Relaxed structures: MoV2S6

A uniaxial stress strained MoV2S6 along [11-20]. Positive strain is tensile. Indices refer to the conventional cell of the ordered crystal (R-3). On the hexagonal axes of the simpler crystal in which Mo and V aren't told apart, [11-20] is of the type <10-10>. The atoms and the rest of the lattice relaxed, so that the only stress is the imposed one.

MoV2S6 (R-3), relaxed in SCAN+rVV10 (VASP):
{"group": "R-3", "cell": {"a": 5.513, "c": 17.802}, "sites": [["Mo", "3a", 0, 0, 0], ["S", "18f", 0.0005, 0.6578, 0.0832], ["V", "6c", 0, 0, 0.333]]}

MoV2S6 (R-3), relaxed in LDA (SIESTA):
{"group": "R-3", "cell": {"a": 5.426, "c": 16.836}, "sites": [["Mo", "3a", 0, 0, 0], ["S", "18f", 0.0006, 0.6581, 0.911], ["V", "6c", 0, 0, 0.3338]]}

MoV2S6 (R-3), +0.8% uniaxial strain along [11-20], relaxed in rVV10 (our DFT code):
{"group": "P-1", "cell": {"a": 5.612, "b": 5.612, "c": 6.713, "alpha": 65.31, "beta": 65.51, "gamma": 60.44}, "sites": [["Mo", "1a", 0, 0, 0], ["S", "2i", 0.0843, 0.7434, 0.7454], ["S", "2i", 0.2572, 0.5731, 0.2541], ["S", "2i", 0.4266, 0.0847, 0.7455], ["V", "2i", 0.3332, 0.3333, 0.9992]]}

MoV2S6 (R-3), +0.8% uniaxial strain along [11-20], relaxed in r2SCAN+rVV10 (our DFT code):
{"group": "P-1", "cell": {"a": 5.537, "b": 5.537, "c": 6.696, "alpha": 65.79, "beta": 65.59, "gamma": 60.43}, "sites": [["Mo", "1a", 0, 0, 0], ["S", "2i", 0.0836, 0.4255, 0.749], ["S", "2i", 0.2578, 0.9169, 0.2511], ["S", "2i", 0.4258, 0.7417, 0.7492], ["V", "2i", 0.3334, 0.3333, 0.9993]]}

MoV2S6 (R-3), +0.8% uniaxial strain along [11-20], relaxed in LDA (SIESTA):
{"group": "P-1", "cell": {"a": 5.433, "b": 5.434, "c": 6.409, "alpha": 64.92, "beta": 65.14, "gamma": 60.44}, "sites": [["Mo", "1a", 0, 0, 0], ["S", "2i", 0.0882, 0.7475, 0.7329], ["S", "2i", 0.253, 0.5683, 0.267], ["S", "2i", 0.4313, 0.0888, 0.7327], ["V", "2i", 0.334, 0.3332, 0.9988]]}

MoV2S6 (R-3), +1.6% uniaxial strain along [11-20], relaxed in rVV10 (our DFT code):
{"group": "P-1", "cell": {"a": 5.62, "b": 5.62, "c": 6.695, "alpha": 65.6, "beta": 65.23, "gamma": 60.87}, "sites": [["Mo", "1a", 0, 0, 0], ["S", "2i", 0.0849, 0.4264, 0.7454], ["S", "2i", 0.2563, 0.9158, 0.2547], ["S", "2i", 0.4268, 0.7428, 0.7461], ["V", "2i", 0.3329, 0.3327, 0.9992]]}

MoV2S6 (R-3), +1.6% uniaxial strain along [11-20], relaxed in r2SCAN+rVV10 (our DFT code):
{"group": "P-1", "cell": {"a": 5.545, "b": 5.545, "c": 6.678, "alpha": 65.89, "beta": 65.51, "gamma": 60.87}, "sites": [["Mo", "1a", 0, 0, 0], ["S", "2i", 0.0838, 0.4252, 0.7489], ["S", "2i", 0.2575, 0.917, 0.2512], ["S", "2i", 0.4258, 0.7417, 0.7493], ["V", "2i", 0.3332, 0.333, 0.9993]]}

MoV2S6 (R-3), +1.6% uniaxial strain along [11-20], relaxed in LDA (SIESTA):
{"group": "P-1", "cell": {"a": 5.442, "b": 5.442, "c": 6.388, "alpha": 65.24, "beta": 64.83, "gamma": 60.87}, "sites": [["Mo", "1a", 0, 0, 0], ["S", "2i", 0.0891, 0.431, 0.7325], ["S", "2i", 0.2522, 0.9119, 0.2675], ["S", "2i", 0.4317, 0.7469, 0.7329], ["V", "2i", 0.3336, 0.3334, 0.9987]]}

MoV2S6 (R-3), +2.4% uniaxial strain along [11-20], relaxed in rVV10 (our DFT code):
{"group": "P-1", "cell": {"a": 5.628, "b": 5.628, "c": 6.678, "alpha": 65.69, "beta": 65.17, "gamma": 61.31}, "sites": [["Mo", "1a", 0, 0, 0], ["S", "2i", 0.0849, 0.4263, 0.7453], ["S", "2i", 0.2562, 0.9157, 0.2549], ["S", "2i", 0.4266, 0.7428, 0.7464], ["V", "2i", 0.3325, 0.3322, 0.9992]]}

MoV2S6 (R-3), +2.4% uniaxial strain along [11-20], relaxed in r2SCAN+rVV10 (our DFT code):
{"group": "P-1", "cell": {"a": 5.553, "b": 5.553, "c": 6.661, "alpha": 65.98, "beta": 65.44, "gamma": 61.29}, "sites": [["Mo", "1a", 0, 0, 0], ["S", "2i", 0.0839, 0.4251, 0.7488], ["S", "2i", 0.2573, 0.9171, 0.2513], ["S", "2i", 0.4256, 0.7417, 0.7495], ["V", "2i", 0.3329, 0.3327, 0.9993]]}

MoV2S6 (R-3), +2.4% uniaxial strain along [11-20], relaxed in SCAN+rVV10 (VASP):
{"group": "P-1", "cell": {"a": 5.537, "b": 5.541, "c": 6.682, "alpha": 90.44, "beta": 114.42, "gamma": 118.73}, "sites": [["Mo", "1a", 0, 0, 0], ["S", "2i", 0.1659, 0.4251, 0.25], ["S", "2i", 0.1773, 0.2598, 0.7514], ["S", "2i", 0.4917, 0.9168, 0.7495], ["V", "2i", 0.332, 0.6695, 0.9996]]}

MoV2S6 (R-3), +2.4% uniaxial strain along [11-20], relaxed in LDA (SIESTA):
{"group": "P-1", "cell": {"a": 5.449, "b": 5.449, "c": 6.368, "alpha": 65.33, "beta": 64.74, "gamma": 61.3}, "sites": [["Mo", "1a", 0, 0, 0], ["S", "2i", 0.0894, 0.4308, 0.7323], ["S", "2i", 0.2519, 0.912, 0.2678], ["S", "2i", 0.4317, 0.747, 0.7328], ["V", "2i", 0.3333, 0.3333, 0.9987]]}

MoV2S6 (R-3), +2.4% uniaxial strain along [11-20], other dimensions held, relaxed in rVV10 (our DFT code):
{"group": "P-1", "cell": {"a": 5.638, "b": 5.638, "c": 6.731, "alpha": 65.56, "beta": 65.56, "gamma": 61.18}, "sites": [["Mo", "1a", 0, 0, 0], ["S", "2i", 0.0856, 0.7409, 0.7475], ["S", "2i", 0.2559, 0.5763, 0.2513], ["S", "2i", 0.4276, 0.0821, 0.7478], ["V", "2i", 0.3321, 0.333, 0.9993]]}

MoV2S6 (R-3), +2.4% uniaxial strain along [11-20], other dimensions held, relaxed in r2SCAN+rVV10 (our DFT code):
{"group": "P-1", "cell": {"a": 5.562, "b": 5.562, "c": 6.715, "alpha": 65.85, "beta": 65.85, "gamma": 61.18}, "sites": [["Mo", "1a", 0, 0, 0], ["S", "2i", 0.0843, 0.7396, 0.7513], ["S", "2i", 0.2569, 0.5774, 0.2482], ["S", "2i", 0.4264, 0.081, 0.7512], ["V", "2i", 0.3331, 0.3328, 0.9994]]}

MoV2S6 (R-3), +2.4% uniaxial strain along [11-20], other dimensions held, relaxed in LDA (SIESTA):
{"group": "P-1", "cell": {"a": 5.459, "b": 5.459, "c": 6.427, "alpha": 65.19, "beta": 65.19, "gamma": 61.18}, "sites": [["Mo", "1a", 0, 0, 0], ["S", "2i", 0.0895, 0.7447, 0.7352], ["S", "2i", 0.2515, 0.5717, 0.2644], ["S", "2i", 0.4323, 0.0861, 0.7351], ["V", "2i", 0.3335, 0.3333, 0.9988]]}
